Relaxed structures: B2Al2NP3

In B2Al2NP3, a fraction x of the P atoms was replaced by As. Every composition used one cell of 8 atoms with 3 of these sites, and the atoms and the lattice relaxed.

B2Al2NP3 (C2), relaxed in MS1 (VASP):
{"group": "C2", "cell": {"a": 10.171, "b": 4.843, "c": 4.855, "beta": 116.87}, "sites": [["Al", "4c", 0.1127, 0.6687, 0.8323], ["B", "4c", 0.111, 0.0909, 0.4013], ["N", "2b", 0, 0.9273, 0.5], ["P", "2a", 0, 0.3109, 0], ["P", "4c", 0.2476, 0.3713, 0.6924]]}

B2Al2NP3 (C2), relaxed in HISS (our DFT code):
{"group": "C2", "cell": {"a": 10.105, "b": 4.81, "c": 4.832, "beta": 116.79}, "sites": [["Al", "4c", 0.1131, 0.67, 0.8329], ["B", "4c", 0.1097, 0.0899, 0.4016], ["N", "2b", 0, 0.9266, 0.5], ["P", "2a", 0, 0.3109, 0], ["P", "4c", 0.2474, 0.3713, 0.6917]]}

B2Al2NP3 (C2), relaxed in LDA (CP2K):
{"group": "C2", "cell": {"a": 10.047, "b": 4.802, "c": 4.813, "beta": 117.02}, "sites": [["Al", "4c", 0.1129, 0.669, 0.8327], ["B", "4c", 0.1098, 0.0899, 0.4018], ["N", "2b", 0, 0.9293, 0.5], ["P", "2a", 0, 0.3102, 0], ["P", "4c", 0.2475, 0.3714, 0.6905]]}

B2Al2NAsP2 (C2), relaxed in PBEsol (our DFT code):
{"group": "C2", "cell": {"a": 10.096, "b": 4.905, "c": 4.931, "beta": 116.94}, "sites": [["Al", "4c", 0.1161, 0.6775, 0.8299], ["As", "2a", 0, 0.312, 0], ["B", "4c", 0.1125, 0.0824, 0.4141], ["N", "2b", 0, 0.9288, 0.5], ["P", "4c", 0.2474, 0.3696, 0.6895]]}

B2Al2NAsP2 (C2), relaxed in r2SCAN (our DFT code):
{"group": "C2", "cell": {"a": 10.201, "b": 4.897, "c": 4.927, "beta": 116.57}, "sites": [["Al", "4c", 0.116, 0.6765, 0.8295], ["As", "2a", 0, 0.3158, 0], ["B", "4c", 0.113, 0.0834, 0.4129], ["N", "2b", 0, 0.9254, 0.5], ["P", "4c", 0.2478, 0.3695, 0.6938]]}

B2Al2NAsP2 (C2), relaxed in MS1 (VASP):
{"group": "C2", "cell": {"a": 10.191, "b": 4.9, "c": 4.93, "beta": 116.72}, "sites": [["Al", "4c", 0.1157, 0.6766, 0.8286], ["As", "2a", 0, 0.3142, 0], ["B", "4c", 0.1143, 0.0834, 0.4141], ["N", "2b", 0, 0.9262, 0.5], ["P", "4c", 0.2479, 0.3698, 0.6933]]}

B2Al2NAsP2 (C2), relaxed in HISS (our DFT code):
{"group": "C2", "cell": {"a": 10.141, "b": 4.865, "c": 4.897, "beta": 116.58}, "sites": [["Al", "4c", 0.116, 0.6772, 0.8293], ["As", "2a", 0, 0.3143, 0], ["B", "4c", 0.1126, 0.0834, 0.4123], ["N", "2b", 0, 0.9253, 0.5], ["P", "4c", 0.2476, 0.3696, 0.6927]]}

B2Al2NAsP2 (C2), relaxed in LDA (CP2K):
{"group": "C2", "cell": {"a": 10.065, "b": 4.858, "c": 4.887, "beta": 116.87}, "sites": [["Al", "4c", 0.1162, 0.6768, 0.8294], ["As", "2a", 0, 0.3139, 0], ["B", "4c", 0.1131, 0.0827, 0.4139], ["N", "2b", 0, 0.9278, 0.5], ["P", "4c", 0.2476, 0.3697, 0.6913]]}

B2Al2NAs2P (P1), relaxed in PBEsol (our DFT code):
8
Lattice="5.2608 -2.4554 -0.2559 5.2904 2.5178 -0.2417 -2.3104 -0.0011 4.4086" pbc="T T T"
B 8.963 -0.309 0.375
As 2.218 0.661 0.746
Al 5.521 -0.815 1.488
N 4.11 -2.105 1.939
Al 2.672 -0.893 2.493
P 6.032 0.694 3.17
B -0.698 -0.444 3.472
As 2.975 0.968 4.16

B2Al2NAs2P (P1), relaxed in r2SCAN (our DFT code):
8
Lattice="5.3202 -2.4526 -0.2262 5.3474 2.5092 -0.2127 -2.3116 -0.0006 4.4044" pbc="T T T"
B 9.065 -0.32 0.419
As 2.233 0.66 0.775
Al 5.595 -0.813 1.523
N 4.169 -2.085 1.967
Al 2.716 -0.887 2.507
P 6.131 0.69 3.196
B -0.686 -0.446 3.485
As 3.03 0.944 4.185

B2Al2NAs2P (P1), relaxed in MS1 (VASP):
8
Lattice="5.3073 -2.4524 -0.2294 5.3381 2.5167 -0.2135 -2.3082 -0.0002 4.4107" pbc="T T T"
B 9.039 -0.308 0.41
As 2.232 0.662 0.769
Al 5.578 -0.809 1.529
N 4.158 -2.089 1.967
Al 2.712 -0.886 2.51
P 6.117 0.696 3.202
B -0.679 -0.45 3.491
As 3.023 0.957 4.191

B2Al2NAs2P (P1), relaxed in HISS (our DFT code):
8
Lattice="5.2872 -2.4361 -0.2242 5.3139 2.4914 -0.2113 -2.2969 -0.0008 4.3784" pbc="T T T"
B 9.011 -0.321 0.418
As 2.224 0.656 0.766
Al 5.561 -0.812 1.516
N 4.143 -2.07 1.956
Al 2.699 -0.885 2.491
P 6.089 0.684 3.181
B -0.685 -0.442 3.466
As 3.012 0.944 4.16

B2Al2NAs3 (C2), relaxed in PBEsol (our DFT code):
{"group": "C2", "cell": {"a": 10.353, "b": 5.041, "c": 5.024, "beta": 116.75}, "sites": [["Al", "4c", 0.1097, 0.6781, 0.8241], ["As", "2a", 0, 0.3105, 0], ["As", "4c", 0.2468, 0.3701, 0.6933], ["B", "4c", 0.1063, 0.0815, 0.4092], ["N", "2b", 0, 0.9301, 0.5]]}

B2Al2NAs3 (C2), relaxed in r2SCAN (our DFT code):
{"group": "C2", "cell": {"a": 10.46, "b": 5.027, "c": 5.021, "beta": 116.36}, "sites": [["Al", "4c", 0.1105, 0.6773, 0.8241], ["As", "2a", 0, 0.315, 0], ["As", "4c", 0.2474, 0.3696, 0.6976], ["B", "4c", 0.107, 0.0823, 0.4085], ["N", "2b", 0, 0.9265, 0.5]]}

B2Al2NAs3 (C2), relaxed in MS1 (VASP):
{"group": "C2", "cell": {"a": 10.473, "b": 5.037, "c": 5.025, "beta": 116.52}, "sites": [["Al", "4c", 0.1102, 0.6775, 0.8229], ["As", "2a", 0, 0.3134, 0], ["As", "4c", 0.2474, 0.3698, 0.696], ["B", "4c", 0.1072, 0.0823, 0.4086], ["N", "2b", 0, 0.9274, 0.5]]}

B2Al2NAs3 (C2), relaxed in HISS (our DFT code):
{"group": "C2", "cell": {"a": 10.397, "b": 4.991, "c": 4.991, "beta": 116.39}, "sites": [["Al", "4c", 0.1107, 0.6782, 0.824], ["As", "2a", 0, 0.3135, 0], ["As", "4c", 0.2472, 0.3696, 0.6961], ["B", "4c", 0.1068, 0.0824, 0.4079], ["N", "2b", 0, 0.9261, 0.5]]}
